Relaxed structures: GaAlN2

One point defect at a time was put into GaAlN2: Al vacancy; Ga interstitial. The perfect cell has 36 atoms. Its lattice was held, and the atoms relaxed.

A neutral Ga interstitial in GaAlN2 (P3m1), 36-atom cell, spin-polarized, relaxed in PBE (VASP):
{"group": "R3m", "cell": {"a": 9.515, "c": 15.428}, "sites": [["Al", "3a", 0, 0, 0.0975], ["Al", "3a", 0, 0, 0.4904], ["Al", "3a", 0, 0, 0.8324], ["Al", "18c", 0.0001, 0.3273, 0.1645], ["Ga", "3a", 0, 0, 0.2413], ["Ga", "9b", 0.0905, 0.5452, 0.6542], ["Ga", "9b", 0.092, 0.546, 0.0146], ["Ga", "9b", 0.1099, 0.2198, 0.6633], ["N", "3a", 0, 0, 0.3604], ["N", "3a", 0, 0, 0.6193], ["N", "3a", 0, 0, 0.9625], ["N", "9b", 0.0959, 0.548, 0.1388], ["N", "9b", 0.0992, 0.5496, 0.7791], ["N", "9b", 0.1105, 0.5553, 0.4618], ["N", "18c", 0.0004, 0.3423, 0.9535]]}
